Relaxed structures: CoO2

In CoO2, a fraction x of the Co atoms was replaced by Rh. Every composition used one cell of 12 atoms with 4 of these sites, and the atoms and the lattice relaxed.

CoO2 (R-3m), spin-polarized, relaxed in vdW-DF2 (VASP):
{"group": "R-3m", "cell": {"a": 2.888, "c": 13.33}, "sites": [["Co", "3a", 0, 0, 0], ["O", "6c", 0, 0, 0.2626]]}

CoO2 (R-3m), spin-polarized, relaxed in HSE06+D3(BJ) (our DFT code):
{"group": "R-3m", "cell": {"a": 2.782, "c": 13.367}, "sites": [["Co", "3a", 0, 0, 0], ["O", "6c", 0, 0, 0.2644]]}

Co3RhO8 (R-3m), spin-polarized, relaxed in rVV10 (our DFT code) (doubtful):
{"group": "R-3m", "cell": {"a": 5.817, "c": 12.928}, "sites": [["Co", "9e", 0, 0.5, 0], ["O", "6c", 0, 0, 0.2624], ["O", "18h", 0.0145, 0.5073, 0.2606], ["Rh", "3a", 0, 0, 0]]}

CoRhO4 (P2/m), spin-polarized, relaxed in r2SCAN+D3(BJ) (our DFT code) (doubtful: two programs disagree under rVV10):
{"group": "P2/m", "cell": {"a": 4.698, "b": 2.863, "c": 5.089, "beta": 111.14}, "sites": [["Co", "1f", 0, 0.5, 0.5], ["O", "2m", 0.2092, 0, 0.7248], ["O", "2n", 0.222, 0.5, 0.2601], ["Rh", "1a", 0, 0, 0]]}

CoRhO4 (P2/m), spin-polarized, relaxed in rVV10 (our DFT code) (doubtful):
{"group": "P2/m", "cell": {"a": 4.65, "b": 2.965, "c": 5.172, "beta": 112.56}, "sites": [["Co", "1f", 0, 0.5, 0.5], ["O", "2m", 0.2144, 0, 0.7276], ["O", "2n", 0.2217, 0.5, 0.261], ["Rh", "1a", 0, 0, 0]]}

CoRhO4 (P2/m), spin-polarized, relaxed in vdW-DF2 (VASP) (doubtful):
{"group": "P2/m", "cell": {"a": 4.808, "b": 3.029, "c": 5.239, "beta": 112.78}, "sites": [["Co", "1f", 0, 0.5, 0.5], ["O", "2m", 0.2098, 0, 0.729], ["O", "2n", 0.2155, 0.5, 0.258], ["Rh", "1a", 0, 0, 0]]}

CoRhO4 (P2/m), spin-polarized, relaxed in HSE06+D3(BJ) (our DFT code):
{"group": "P2/m", "cell": {"a": 4.753, "b": 2.829, "c": 5.138, "beta": 112.59}, "sites": [["Co", "1f", 0, 0.5, 0.5], ["O", "2m", 0.2094, 0, 0.7285], ["O", "2n", 0.2156, 0.5, 0.2614], ["Rh", "1a", 0, 0, 0]]}

CoRh3O8 (R-3m), spin-polarized, relaxed in HSE06+D3(BJ) (our DFT code) (doubtful):
{"group": "R-3m", "cell": {"a": 5.951, "c": 12.797}, "sites": [["Co", "3a", 0, 0, 0], ["O", "6c", 0, 0, 0.2567], ["O", "18h", 0.0093, 0.5046, 0.7353], ["Rh", "9e", 0, 0.5, 0]]}

RhO2 (R-3m), relaxed in rVV10 (our DFT code):
{"group": "R-3m", "cell": {"a": 3.112, "c": 12.714}, "sites": [["O", "6c", 0, 0, 0.26], ["Rh", "3a", 0, 0, 0]]}

RhO2 (R-3m), relaxed in vdW-DF2 (VASP):
{"group": "R-3m", "cell": {"a": 3.161, "c": 13.235}, "sites": [["O", "6c", 0, 0, 0.2622], ["Rh", "3a", 0, 0, 0]]}

RhO2 (R-3m), relaxed in HSE06+D3(BJ) (our DFT code):
{"group": "R-3m", "cell": {"a": 3.011, "c": 12.88}, "sites": [["O", "6c", 0, 0, 0.2616], ["Rh", "3a", 0, 0, 0]]}
